Relaxed structures: YNiBi

Biaxial strain was applied to YNiBi in the (001) plane. Positive strain is tensile. The atoms and the rest of the lattice relaxed, so that the only stress is the imposed one.

YNiBi (F-43m), -3% biaxial strain in the (001) plane, relaxed in PBEsol (VASP):
{"group": "I-4m2", "cell": {"a": 4.383, "c": 6.49}, "sites": [["Bi", "2a", 0, 0, 0], ["Ni", "2d", 0, 0.5, 0.75], ["Y", "2b", 0, 0, 0.5]]}

YNiBi (F-43m), -1.5% biaxial strain in the (001) plane, relaxed in PBEsol (VASP):
{"group": "I-4m2", "cell": {"a": 4.451, "c": 6.437}, "sites": [["Bi", "2a", 0, 0, 0], ["Ni", "2d", 0, 0.5, 0.75], ["Y", "2b", 0, 0, 0.5]]}

YNiBi (F-43m), +1.5% biaxial strain in the (001) plane, relaxed in PBEsol (VASP):
{"group": "I-4m2", "cell": {"a": 4.586, "c": 6.348}, "sites": [["Bi", "2a", 0, 0, 0], ["Ni", "2d", 0, 0.5, 0.75], ["Y", "2b", 0, 0, 0.5]]}

YNiBi (F-43m), +3% biaxial strain in the (001) plane, relaxed in PBEsol (VASP):
{"group": "I-4m2", "cell": {"a": 4.654, "c": 6.309}, "sites": [["Bi", "2a", 0, 0, 0], ["Ni", "2c", 0, 0.5, 0.25], ["Y", "2b", 0, 0, 0.5]]}

YNiBi (F-43m), +3% biaxial strain in the (001) plane, other dimensions held, relaxed in PBEsol (VASP):
{"group": "I-4m2", "cell": {"a": 4.654, "c": 6.39}, "sites": [["Bi", "2a", 0, 0, 0], ["Ni", "2c", 0, 0.5, 0.25], ["Y", "2b", 0, 0, 0.5]]}
